Computed properties of Ti3Br2Cl4 (P1)

Ti3Br2Cl4 was built from TiCl2 (R3m) by replacing 33.3% of the Cl by Br in an ordered pattern.

The geometry is from HSE06+D3 (VASP, 450 eV cutoff). Single-point runs followed with RPA@r2SCAN (VASP). Values from r2SCAN+D3(BJ) (VASP) follow a separate relaxation.

Computing times, on virtual CPUs of a shared Intel Xeon server
Method | k-points | One run
HSE06+D3 (VASP) | 3×3×3 | not given
r2SCAN+D3(BJ) (VASP) | 5×5×4 | not given
TASK (GPAW) | 5×5×4 | 8.9 min on 8 CPUs
DD-r2SCANH (VASP) | 3×3×2 | not given
RPA@r2SCAN (VASP) | n/a | not given
One run is the wall time to compute the 9-atom cell from scratch, at fixed geometry with those k-points, plus any analysis of its bands, orbitals and charges, which differs between methods. One run of DD-r2SCANH (VASP) leaves out the run for its permittivity. Semilocal runs correct the energies, forces and stresses of HSE06+D3 (VASP) for a coarse k-mesh, and a single run's time leaves them out. The RPA's time for a cell covers about twenty starts of its program, on the primitive cell and several k-meshes, which count as one run.

The formation energy's elemental references include the Br2 molecule. The RPA's numerical error is about 5 meV per atom in a crystal with a clear gap and 15 in one without, or at times three times that, so it doesn't resolve smaller differences. HSE06+D3 (VASP): In tests on layered crystals, this functional mostly had a layer's own lattice within 1%, but put the layers 2 to 3% too far apart. The HSE06+D3 k-mesh is coarse, which can put its gap about 0.05 eV off.

The crystal is triclinic (P1). Its primitive cell in POSCAR format:
Ti3Br2Cl4
1.0
0.0019 -5.6779 -0.0428
-4.9162 2.8406 -0.0621
1.5347 -0.993 -6.5561
Br Cl Ti
2 4 3
Direct
0.3441 0.9239 0.7353
0.9892 0.4094 0.265
0.6753 0.5981 0.763
0.0091 0.2658 0.7678
0.3243 0.0678 0.2324
0.6579 0.7353 0.2372
0.9971 0.9969 0
0.3362 0.6668 0.0003
0.6669 0.3365 0

Ti has 2 Br at 2.58 and 4 Cl at 2.44 Å.

At 0 K, the machine-learned potential PET-OMat-S+D3(BJ) finds no imaginary vibration in a supercell of 72 atoms. Its HSE06+D3 energy of mixing from TiCl2 and TiBr2 in the R3m structure is +5 meV/atom. In RPA@r2SCAN (VASP), at the HSE06+D3 geometry, this crystal's energy of mixing from TiCl2 and TiBr2 in the R3m structure is 2.2 meV/atom.

Method | Band gap (eV) | Formation energy (eV/atom) | Volume per atom (Å³)
HSE06+D3 | 1.24 | n/a | 20.39
r2SCAN+D3(BJ) | 0.83 | −1.703 | 20.28
RPA@r2SCAN | n/a | −1.590 | n/a

In HSE06+D3 the gap is indirect.